Crystal record: EuSr2Al2As4 (C2/c)

The starting structure is that of Sr3Al2As4 (C2/c), with the Sr on one of its sites replaced by Eu.

Method
VASP relaxed the atoms and the lattice in PBE+U, with PBE PAW potentials (Al, As, Sr_sv, Eu), a 520 eV cutoff, Gaussian smearing of 0.1 eV, U = 6 eV on Eu f and 3×3×4 k-points along the computed cell's own vectors. The spins are collinear and spin–orbit coupling is left out, so no moment has an orbital part. An atom's moment is the part within a sphere round it, so the atoms' moments needn't add up to the cell's. In a test, a search of spin orders like the one below ended with antiparallel spins for three in four known antiferromagnets, and with parallel ones for seven in eight ferromagnets.

Computing times, on virtual CPUs of a shared Intel Xeon server
Method | k-points | Work | Runs | Total CPU time
PBE+U (VASP) | 3×3×4 | 1 cell of 18 atoms, relaxed | 3 | 2.3 h
A total includes any relaxation, mostly from another method's geometry, and further runs for band edges, spin states, other properties or references, whose cells and meshes can differ.

The PBE+U formation energy is against the pure elements, each relaxed by the same method, and has no fitted corrections. In a test on known compounds, such values lay typically 0.05 eV per atom from measured enthalpies, and over 0.18 in one case of ten. It doesn't show whether the crystal is stable against other compounds.

Structure
The crystal is monoclinic, C2/c (No. 15), with a = 13.564 Å, b = 10.546 Å, c = 6.860 Å, β = 90.4°. These and the sites are of the conventional cell, and the computed one has 18 atoms.

Element | Site | Position | Spin moment in PBE+U (μB)
Al | 8f | 0.2958, 0.1237, 0.5803 | 0.00
As | 8f | 0.1156, 0.1753, 0.5264 | −0.01
As | 8f | 0.1568, 0.4179, 0.0743 | −0.02
Sr | 8f | 0.1234, 0.1292, 0.0388 | 0.00
Eu | 4e | 0, 0.5987, 1/4 | 6.73

Results
Net spin moment of the 18-atom cell: PBE+U gives 14.00 μB
Formation energy: PBE+U gives −0.969 eV/atom
Volume: PBE+U gives 27.26 Å³ per atom

In PBE+U the state given has parallel spins, and a gap at the computed k-points. Its spins started with sizes of 7 μB on Eu. The crystal was first relaxed from a start with parallel spins, and one other pattern of signs was then tried at that geometry. The first state is the one given. The other had antiparallel spins that cancel, and lay 3 meV per atom of Eu above it. So small a difference leaves the true order open. The relaxation kept the symmetry of the atoms and their starting spins. Any distortions of under 0.02 Å were then averaged out.